Crystal record: NbRhCu2Ni2 (Imm2)

NbRhCu2Ni2 was built from TiRhCu4 (F-43m) by making a 1 + 1 superlattice of Cu and Ni (001) planes, then replacing Ti by Nb.

Method
The geometry is from r2SCAN (our DFT code, 500 eV cutoff) under symmetry constraints. Values from the hybrid HISS (our DFT code) and PBEsol (our DFT code) follow a separate relaxation.

Computing times, on virtual CPUs of a shared AMD EPYC server
Method | k-points | One run
r2SCAN (our DFT code) | 10×10×10 | 2.2 min on 1 CPU
PBEsol (our DFT code) | 10×10×10 | 77 s on 1 CPU
revTPSS (VASP) | 10×10×10 | not given
MVS (VASP) | 10×10×10 | not given
HISS (our DFT code) | 8×8×8 | 76 s on 6 CPUs
One run is the wall time to compute the 6-atom cell from scratch, at fixed geometry with those k-points, plus any analysis of its bands, orbitals and charges, which differs between methods.

The properties listed below are for a state with no moment on Ni. HISS tends to make a metal's bands too wide and its moments too large, so a GGA is often nearer to measurement. HISS is a doubly range-separated hybrid on PBE, with exact exchange only at middle range. The density of states is a broadened average over interpolated bands, and can be 20% or more from the value at the Fermi level itself.

Structure
The crystal is orthorhombic (Imm2). Its primitive cell in JSON:
{"lattice_angstrom": [[4.6892, 0.0, 0.0], [0.0, 4.7322, 0.0], [2.3446, 2.3661, 3.3266]], "species": ["Nb", "Ni", "Ni", "Cu", "Cu", "Rh"], "fractional": [[0.9944, 0.9944, 0.0111], [0.6271, 0.377, 0.7459], [0.6271, 0.8772, 0.7459], [0.6252, 0.3767, 0.2466], [0.1282, 0.3767, 0.2466], [0.2481, 0.7481, 0.5038]]}

Properties
Property | r2SCAN | HISS | PBEsol
Formation energy (eV/atom) | −0.184 | n/a | −0.194
Volume per atom (Å³) | 12.30 | 12.18 | 12.15
Bulk modulus (GPa) | 226 | n/a | 231
Density of states at E_F (states/eV per atom) | 0.66 | 0.43 | 0.70
Shear modulus (GPa) | 102 | n/a | 105
Debye temperature from elasticity (K) | 461 | n/a | 469

It has no band gap in r2SCAN, and the states at the Fermi level are mainly Ni d and Nb d. It has none in HISS either.

Stability
At 0 K, PBEsol finds no imaginary vibration at the zone centre.